Crystal record: Na3YF6 (P21/c)

Na3YF6 was built from Na3ScF6 (P21/c) by replacing Sc by Y.

We optimised the atoms and lattice with plane-wave r2SCAN in VASP, keeping the symmetry. We then ran the hybrid HSE06 (VASP) on the result. For comparison we relaxed it with PBEsol (VASP).

Computing times, on virtual CPUs of a shared server
Method | k-points | One run
r2SCAN (VASP) | 5×4×3 | not given
PBEsol (VASP) | 5×4×3 | not given
r2SCAN (Quantum ESPRESSO) | 5×4×3 | 4.5 min on 16 CPUs
HSE06 (VASP) | 3×2×2 | not given
One run is the wall time to compute the 20-atom cell from scratch, at fixed geometry with those k-points, plus any analysis of its bands, orbitals and charges, which differs between methods.

The crystal is monoclinic (P21/c). Its primitive cell in POSCAR format:
Na3YF6
1.0
-5.7093 0 0.0671
0 -5.8627 0
5.4855 0 8.2401
F Na Y
12 6 2
Direct
0.2727 0.7979 0.5936
0.7273 0.2979 0.9064
0.7273 0.2021 0.4064
0.2727 0.7021 0.0936
0.63 0.6778 0.449
0.37 0.1778 0.051
0.37 0.3222 0.551
0.63 0.8222 0.949
0.9014 0.912 0.7607
0.0986 0.412 0.7393
0.0986 0.088 0.2393
0.9014 0.588 0.2607
0.2874 0.4453 0.2718
0.7126 0.9453 0.2282
0.7126 0.5547 0.7282
0.2874 0.0547 0.7718
0.5 0.5 0
0.5 0 0.5
0 0.5 0.5
0 0 0

Na has 6 F at 2.19 to 2.64 Å; Y has 6 F at 2.15 to 2.18 Å.

Property | Method and value
Band gap (eV) | r2SCAN gives 7.59, HSE06 gives 8.92, PBEsol gives 6.59
Formation energy (eV/atom) | PBEsol gives −3.281
Volume per atom (Å³) | r2SCAN gives 13.90, PBEsol gives 14.22
Harmonic-mean electron mass (m_e) | r2SCAN gives 0.588, PBEsol gives 0.577

In r2SCAN the gap is nearly direct; the valence edge is mainly F p; the conduction edge is mainly Na s, F s and Y s.

At 0 K, the machine-learned potential PET-MAD-S 1.6 finds it unstable, with imaginary vibration at the zone centre (down to 56i cm⁻¹).